Hf4Ru5Li (P4/mmm)

Hf4Ru5Li was built from Hf4Ru5Zn (P4/mmm) by replacing Zn by Li.

Structure relaxed by r2SCAN in our DFT code. Also run on that structure: all-electron LDA (FLEUR). Relaxed separately: PBEsol (our DFT code) and the machine-learned potential MACE-MPA-0.

Computing times, on virtual CPUs of a shared AMD EPYC server
Method | k-points | One run
r2SCAN (our DFT code) | 10×10×2 | 73 s on 1 CPU
PBEsol (our DFT code) | 10×10×2 | 48 s on 1 CPU
LDA (FLEUR) | 10×10×2 | not given
r2SCAN+SOC (our DFT code) | 10×10×2 | 1.7 min on 2 CPUs
MACE-MPA-0 | n/a | under 1 s on 1 CPU
One run is the wall time to compute the 10-atom cell from scratch, at fixed geometry with those k-points, plus any analysis of its bands, orbitals and charges, which differs between methods.

The density of states is a broadened average over interpolated bands, and can be 20% or more from the value at the Fermi level itself. A review of the runs doubts the density of states, as the average over energy may be far from the value at the Fermi level itself, and can even change the other way.

data_Hf4Ru5Li
_symmetry_space_group_name_H-M 'P4/mmm'
_symmetry_Int_Tables_number 123
_cell_length_a 3.215
_cell_length_b 3.215
_cell_length_c 15.521
_cell_angle_alpha 90
_cell_angle_beta 90
_cell_angle_gamma 90
loop_
_atom_site_label
_atom_site_fract_x
_atom_site_fract_y
_atom_site_fract_z
Li1 0 0 0.5
Ru1 0.5 0.5 0
Ru2 0.5 0.5 0.2056
Ru3 0.5 0.5 0.41
Hf1 0 0 0.1054
Hf2 0 0 0.3164

Property | r2SCAN | PBEsol | MACE-MPA-0 | LDA
Formation energy (eV/atom) | −0.590 | −0.500 | −0.577 | n/a
Volume per atom (Å³) | 16.04 | 15.72 | 16.26 | n/a
Bulk modulus (GPa) | 176 | 187 | 159 | n/a
Density of states at E_F (states/eV per atom) | 0.59 | 0.70 | n/a | 0.70
Shear modulus (GPa) | 74 | 77 | 80 | n/a
Debye temperature from elasticity (K) | 319 | 325 | 331 | n/a
Highest phonon at Γ (cm⁻¹) | n/a | 503 | 451 | n/a

It has no band gap in r2SCAN, and the states at the Fermi level are mainly Ru d.

At 0 K, PBEsol finds no imaginary vibration at the zone centre.